V3NbO10 (Amm2)

This crystal was built from Ta3NbO10 (Amm2; itself made from Ta2O5 by substitution) by replacing Ta by V.

We optimised the atoms and lattice with plane-wave PBE in GPAW, keeping the symmetry. We then ran the hybrid HSE06 (VASP) and SCAN (VASP) on the result. For comparison we relaxed it with the machine-learned potential PET-OMat-S.

Computing times, on virtual CPUs of a shared server
Method | k-points | One run
PBE (GPAW) | 4×5×5 | 3.9 min on 6 CPUs
SCAN (VASP) | 4×5×5 | not given
HSE06 (VASP) | 2×3×3 | not given
PET-OMat-S | n/a | under 1 s on 1 CPU
One run is the wall time to compute the 14-atom cell from scratch, at fixed geometry with those k-points, plus any analysis of its bands, orbitals and charges, which differs between methods.

A machine-learned potential finds that this structure, once disturbed, distorts and gains at least 17 meV per atom.

Property | Method and value
Band gap (eV) | PBE gives 1.60, HSE06 gives 2.91, SCAN gives 1.88
Formation energy (eV/atom) | PBE gives −2.286
Volume per atom (Å³) | PBE gives 15.18, PET-OMat-S gives 15.47
Harmonic-mean electron mass (m_e) | PBE gives 1.455, SCAN gives 1.479

In PBE the gap is nearly direct; the valence edge is mainly O p; the conduction edge is mainly V d.

At 0 K, PET-OMat-S finds it unstable, with imaginary vibration at the zone centre (down to 123i cm⁻¹).

Orthorhombic, Amm2 (No. 38), with a = 6.887 Å, b = 6.913 Å, c = 8.928 Å
O 2a (0, 0, 0.993), 4d (0, 0.202, 0.306), 4c (0.285, 0, 0.178), 4c (0.210, 0, 0.699), 2b (1/2, 0, 0.513), 4e (1/2, 0.294, 0.313)
Nb 2b (1/2, 0, 0.293)
V 2a (0, 0, 0.799), 2a (0, 0, 0.201), 2b (1/2, 0, 0.709)

Nb has 5 O at 1.80 to 2.04 Å; V has 5 O at 1.68 to 2.06 Å.